Relaxed structures: CuGaGe

In CuGaGe, one Ga atom in 8 was replaced by Al or Cd. All runs used one cell of 24 atoms, in which the atoms and the lattice relaxed.

CuGaGe (F-43m), relaxed in PBEsol (our DFT code):
{"group": "F-43m", "cell": {"a": 5.784}, "sites": [["Cu", "4a", 0, 0, 0], ["Ga", "4d", 0.25, 0.25, 0.75], ["Ge", "4c", 0.25, 0.25, 0.25]]}

CuGaGe (F-43m), relaxed in SG4 (VASP):
{"group": "F-43m", "cell": {"a": 5.779}, "sites": [["Cu", "4a", 0, 0, 0], ["Ga", "4d", 0.25, 0.25, 0.75], ["Ge", "4c", 0.25, 0.25, 0.25]]}

CuGaGe (F-43m), relaxed in r2SCAN+rVV10 (our DFT code):
{"group": "F-43m", "cell": {"a": 5.775}, "sites": [["Cu", "4a", 0, 0, 0], ["Ga", "4d", 0.25, 0.25, 0.75], ["Ge", "4c", 0.25, 0.25, 0.25]]}

CuGaGe (F-43m), relaxed in HSE06 (our DFT code):
{"group": "F-43m", "cell": {"a": 5.839}, "sites": [["Cu", "4a", 0, 0, 0], ["Ga", "4d", 0.25, 0.25, 0.75], ["Ge", "4c", 0.25, 0.25, 0.25]]}

CuGaGe (F-43m), relaxed in HISS (our DFT code):
{"group": "F-43m", "cell": {"a": 5.806}, "sites": [["Cu", "4a", 0, 0, 0], ["Ga", "4d", 0.25, 0.25, 0.75], ["Ge", "4c", 0.25, 0.25, 0.25]]}

CuGaGe (F-43m), relaxed in LDA (CP2K):
{"group": "F-43m", "cell": {"a": 5.741}, "sites": [["Cu", "4a", 0, 0, 0], ["Ga", "4d", 0.25, 0.25, 0.75], ["Ge", "4c", 0.25, 0.25, 0.25]]}

Al substituting for Ga in CuGaGe (F-43m), 1 in 8, relaxed in r2SCAN (our DFT code):
{"group": "F-43m", "cell": {"a": 11.588}, "sites": [["Al", "4d", 0.25, 0.25, 0.75], ["Cu", "16e", 0.1251, 0.1251, 0.1251], ["Cu", "16e", 0.1252, 0.1252, 0.6252], ["Ga", "4c", 0.25, 0.25, 0.25], ["Ga", "24f", 0, 0, 0.2499], ["Ge", "4a", 0, 0, 0], ["Ge", "4b", 0, 0, 0.5], ["Ge", "24g", 0.0017, 0.25, 0.75]]}

Al substituting for Ga in CuGaGe (F-43m), 1 in 8, relaxed in PBEsol (our DFT code):
{"group": "F-43m", "cell": {"a": 11.561}, "sites": [["Al", "4d", 0.25, 0.25, 0.75], ["Cu", "16e", 0.1251, 0.1251, 0.1251], ["Cu", "16e", 0.1252, 0.1252, 0.6252], ["Ga", "4c", 0.25, 0.25, 0.25], ["Ga", "24f", 0, 0, 0.2499], ["Ge", "4a", 0, 0, 0], ["Ge", "4b", 0, 0, 0.5], ["Ge", "24g", 0.0014, 0.25, 0.75]]}

Al substituting for Ga in CuGaGe (F-43m), 1 in 8, relaxed in SG4 (VASP):
{"group": "F-43m", "cell": {"a": 11.551}, "sites": [["Al", "4d", 0.25, 0.25, 0.75], ["Cu", "16e", 0.1251, 0.1251, 0.1251], ["Cu", "16e", 0.1252, 0.1252, 0.6252], ["Ga", "4c", 0.25, 0.25, 0.25], ["Ga", "24f", 0, 0, 0.2499], ["Ge", "4a", 0, 0, 0], ["Ge", "4b", 0, 0, 0.5], ["Ge", "24g", 0.0014, 0.25, 0.75]]}

Al substituting for Ga in CuGaGe (F-43m), 1 in 8, relaxed in r2SCAN+rVV10 (our DFT code):
{"group": "F-43m", "cell": {"a": 11.543}, "sites": [["Al", "4d", 0.25, 0.25, 0.75], ["Cu", "16e", 0.1251, 0.1251, 0.1251], ["Cu", "16e", 0.1252, 0.1252, 0.6252], ["Ga", "4c", 0.25, 0.25, 0.25], ["Ga", "24f", 0, 0, 0.2499], ["Ge", "4a", 0, 0, 0], ["Ge", "4b", 0, 0, 0.5], ["Ge", "24g", 0.0015, 0.25, 0.75]]}

Al substituting for Ga in CuGaGe (F-43m), 1 in 8, relaxed in HSE06 (our DFT code):
{"group": "F-43m", "cell": {"a": 11.664}, "sites": [["Al", "4d", 0.25, 0.25, 0.75], ["Cu", "16e", 0.1251, 0.1251, 0.1251], ["Cu", "16e", 0.1253, 0.1253, 0.6253], ["Ga", "4c", 0.25, 0.25, 0.25], ["Ga", "24f", 0, 0, 0.2499], ["Ge", "4a", 0, 0, 0], ["Ge", "4b", 0, 0, 0.5], ["Ge", "24g", 0.0016, 0.25, 0.75]]}

Al substituting for Ga in CuGaGe (F-43m), 1 in 8, relaxed in HISS (our DFT code):
{"group": "F-43m", "cell": {"a": 11.6}, "sites": [["Al", "4d", 0.25, 0.25, 0.75], ["Cu", "16e", 0.1251, 0.1251, 0.1251], ["Cu", "16e", 0.1252, 0.1252, 0.6252], ["Ga", "4c", 0.25, 0.25, 0.25], ["Ga", "24f", 0, 0, 0.2499], ["Ge", "4a", 0, 0, 0], ["Ge", "4b", 0, 0, 0.5], ["Ge", "24g", 0.0016, 0.25, 0.75]]}

Al substituting for Ga in CuGaGe (F-43m), 1 in 8, relaxed in LDA (CP2K):
{"group": "F-43m", "cell": {"a": 11.472}, "sites": [["Al", "4d", 0.25, 0.25, 0.75], ["Cu", "16e", 0.125, 0.125, 0.125], ["Cu", "16e", 0.1252, 0.1252, 0.6252], ["Ga", "4c", 0.25, 0.25, 0.25], ["Ga", "24f", 0, 0, 0.2499], ["Ge", "4a", 0, 0, 0], ["Ge", "4b", 0, 0, 0.5], ["Ge", "24g", 0.0015, 0.25, 0.75]]}

Cd substituting for Ga in CuGaGe (F-43m), 1 in 8, relaxed in r2SCAN (our DFT code):
{"group": "F-43m", "cell": {"a": 11.652}, "sites": [["Cd", "4d", 0.25, 0.25, 0.75], ["Cu", "16e", 0.1211, 0.1211, 0.6211], ["Cu", "16e", 0.1253, 0.1253, 0.1253], ["Ga", "4c", 0.25, 0.25, 0.25], ["Ga", "24f", 0, 0, 0.2491], ["Ge", "4a", 0, 0, 0], ["Ge", "4b", 0, 0, 0.5], ["Ge", "24g", 0.0007, 0.25, 0.25]]}

Cd substituting for Ga in CuGaGe (F-43m), 1 in 8, relaxed in PBEsol (our DFT code):
{"group": "F-43m", "cell": {"a": 11.619}, "sites": [["Cd", "4d", 0.25, 0.25, 0.75], ["Cu", "16e", 0.1212, 0.1212, 0.6212], ["Cu", "16e", 0.1252, 0.1252, 0.1252], ["Ga", "4c", 0.25, 0.25, 0.25], ["Ga", "24f", 0, 0, 0.249], ["Ge", "4a", 0, 0, 0], ["Ge", "4b", 0, 0, 0.5], ["Ge", "24g", 0.0003, 0.25, 0.25]]}

Cd substituting for Ga in CuGaGe (F-43m), 1 in 8, relaxed in SG4 (VASP):
{"group": "F-43m", "cell": {"a": 11.611}, "sites": [["Cd", "4d", 0.25, 0.25, 0.75], ["Cu", "16e", 0.1212, 0.1212, 0.6212], ["Cu", "16e", 0.1252, 0.1252, 0.1252], ["Ga", "4c", 0.25, 0.25, 0.25], ["Ga", "24f", 0, 0, 0.249], ["Ge", "4a", 0, 0, 0], ["Ge", "4b", 0, 0, 0.5], ["Ge", "24g", 0.0004, 0.25, 0.25]]}

Cd substituting for Ga in CuGaGe (F-43m), 1 in 8, relaxed in r2SCAN+rVV10 (our DFT code):
{"group": "F-43m", "cell": {"a": 11.601}, "sites": [["Cd", "4d", 0.25, 0.25, 0.75], ["Cu", "16e", 0.1211, 0.1211, 0.6211], ["Cu", "16e", 0.1253, 0.1253, 0.1253], ["Ga", "4c", 0.25, 0.25, 0.25], ["Ga", "24f", 0, 0, 0.2491], ["Ge", "4a", 0, 0, 0], ["Ge", "4b", 0, 0, 0.5], ["Ge", "24g", 0.0006, 0.25, 0.25]]}

Cd substituting for Ga in CuGaGe (F-43m), 1 in 8, relaxed in HSE06 (our DFT code):
{"group": "F-43m", "cell": {"a": 11.733}, "sites": [["Cd", "4d", 0.25, 0.25, 0.75], ["Cu", "16e", 0.1213, 0.1213, 0.6213], ["Cu", "16e", 0.1253, 0.1253, 0.1253], ["Ga", "4c", 0.25, 0.25, 0.25], ["Ga", "24f", 0, 0, 0.2491], ["Ge", "4a", 0, 0, 0], ["Ge", "4b", 0, 0, 0.5], ["Ge", "24g", 0.0007, 0.25, 0.25]]}

Cd substituting for Ga in CuGaGe (F-43m), 1 in 8, relaxed in HISS (our DFT code):
{"group": "F-43m", "cell": {"a": 11.667}, "sites": [["Cd", "4d", 0.25, 0.25, 0.75], ["Cu", "16e", 0.1212, 0.1212, 0.6212], ["Cu", "16e", 0.1253, 0.1253, 0.1253], ["Ga", "4c", 0.25, 0.25, 0.25], ["Ga", "24f", 0, 0, 0.2492], ["Ge", "4a", 0, 0, 0], ["Ge", "4b", 0, 0, 0.5], ["Ge", "24g", 0.0008, 0.25, 0.25]]}

Cd substituting for Ga in CuGaGe (F-43m), 1 in 8, relaxed in LDA (CP2K):
{"group": "F-43m", "cell": {"a": 11.533}, "sites": [["Cd", "4d", 0.25, 0.25, 0.75], ["Cu", "16e", 0.121, 0.121, 0.621], ["Cu", "16e", 0.1252, 0.1252, 0.1252], ["Ga", "4c", 0.25, 0.25, 0.25], ["Ga", "24f", 0, 0, 0.249], ["Ge", "4a", 0, 0, 0], ["Ge", "4b", 0, 0, 0.5], ["Ge", "24g", 0.0003, 0.25, 0.25]]}
